Relaxed structures: VHf2NbC4

In VHf2NbC4, every Nb atom was replaced by Mo or W. Each began in the structure of VHf2NbC4, and the atoms and the lattice relaxed within its symmetry.

VHf2MoC4 (Pmmm), relaxed in PBEsol:
{"group": "Pmmm", "cell": {"a": 3.134, "b": 4.4, "c": 6.276}, "sites": [["C", "1e", 0, 0.5, 0], ["C", "1g", 0, 0.5, 0.5], ["C", "2s", 0.5, 0, 0.2577], ["Hf", "2t", 0.5, 0.5, 0.2518], ["Mo", "1a", 0, 0, 0], ["V", "1c", 0, 0, 0.5]]}

VHf2WC4 (Pmmm), relaxed in PBEsol:
{"group": "Pmmm", "cell": {"a": 3.137, "b": 4.403, "c": 6.271}, "sites": [["C", "1e", 0, 0.5, 0], ["C", "1g", 0, 0.5, 0.5], ["C", "2s", 0.5, 0, 0.2522], ["Hf", "2t", 0.5, 0.5, 0.2529], ["V", "1c", 0, 0, 0.5], ["W", "1a", 0, 0, 0]]}
